Relaxed structures: Sr4Pd2Au

The Pd and Au atoms of Sr4Pd2Au were arranged in different patterns on the sites that they share. All patterns used one cell of 14 atoms with 6 of these sites, and the atoms and the lattice relaxed.

Sr4Pd2Au (R-3m), R-3m order with 100% unlike pairs, relaxed in r2SCAN (VASP):
{"group": "R-3m", "cell": {"a": 5.302, "c": 26.089}, "sites": [["Au", "3a", 0, 0, 0], ["Pd", "6c", 0, 0, 0.2499], ["Sr", "6c", 0, 0, 0.125], ["Sr", "6c", 0, 0, 0.3751]]}

Sr4Pd2Au (R-3m), R-3m order with 100% unlike pairs, relaxed in PBEsol (VASP):
{"group": "R-3m", "cell": {"a": 5.233, "c": 25.704}, "sites": [["Au", "3a", 0, 0, 0], ["Pd", "6c", 0, 0, 0.2504], ["Sr", "6c", 0, 0, 0.125], ["Sr", "6c", 0, 0, 0.3752]]}

Sr4Pd2Au (R3m), R3m order with 75% unlike pairs, relaxed in PBEsol (VASP):
{"group": "R3m", "cell": {"a": 5.231, "c": 51.529}, "sites": [["Au", "3a", 0, 0, 0.3747], ["Au", "3a", 0, 0, 0.5009], ["Pd", "3a", 0, 0, 0.125], ["Pd", "3a", 0, 0, 0.625], ["Pd", "3a", 0, 0, 0.8751], ["Pd", "3a", 0, 0, 0.9997], ["Sr", "3a", 0, 0, 0.0619], ["Sr", "3a", 0, 0, 0.188], ["Sr", "3a", 0, 0, 0.3117], ["Sr", "3a", 0, 0, 0.4386], ["Sr", "3a", 0, 0, 0.5631], ["Sr", "3a", 0, 0, 0.685], ["Sr", "3a", 0, 0, 0.8131], ["Sr", "3a", 0, 0, 0.9383]]}

Sr4Pd2Au (R-3m), R-3m order with 50% unlike pairs, relaxed in r2SCAN (VASP):
{"group": "R-3m", "cell": {"a": 5.295, "c": 52.383}, "sites": [["Au", "6c", 0, 0, 0.1238], ["Pd", "3a", 0, 0, 0], ["Pd", "3b", 0, 0, 0.5], ["Pd", "6c", 0, 0, 0.3746], ["Sr", "6c", 0, 0, 0.06], ["Sr", "6c", 0, 0, 0.1865], ["Sr", "6c", 0, 0, 0.3136], ["Sr", "6c", 0, 0, 0.4368]]}

Sr4Pd2Au (R-3m), R-3m order with 50% unlike pairs, relaxed in PBEsol (VASP):
{"group": "R-3m", "cell": {"a": 5.229, "c": 51.573}, "sites": [["Au", "6c", 0, 0, 0.1243], ["Pd", "3a", 0, 0, 0], ["Pd", "3b", 0, 0, 0.5], ["Pd", "6c", 0, 0, 0.3744], ["Sr", "6c", 0, 0, 0.0601], ["Sr", "6c", 0, 0, 0.1867], ["Sr", "6c", 0, 0, 0.3135], ["Sr", "6c", 0, 0, 0.4369]]}

Sr4Pd2Au (R3m), R3m order with 50% unlike pairs, relaxed in r2SCAN (VASP):
{"group": "R3m", "cell": {"a": 5.303, "c": 26.137}, "sites": [["Au", "3a", 0, 0, 0.2489], ["Pd", "3a", 0, 0, 0.7506], ["Pd", "3a", 0, 0, 0.9994], ["Sr", "3a", 0, 0, 0.1214], ["Sr", "3a", 0, 0, 0.3753], ["Sr", "3a", 0, 0, 0.6293], ["Sr", "3a", 0, 0, 0.8751]]}

Sr4Pd2Au (R3m), R3m order with 50% unlike pairs, relaxed in PBEsol (VASP):
{"group": "R3m", "cell": {"a": 5.235, "c": 25.751}, "sites": [["Au", "3a", 0, 0, 0.2498], ["Pd", "3a", 0, 0, 0.7501], ["Pd", "3a", 0, 0, 0.9992], ["Sr", "3a", 0, 0, 0.1213], ["Sr", "3a", 0, 0, 0.3755], ["Sr", "3a", 0, 0, 0.6291], ["Sr", "3a", 0, 0, 0.875]]}
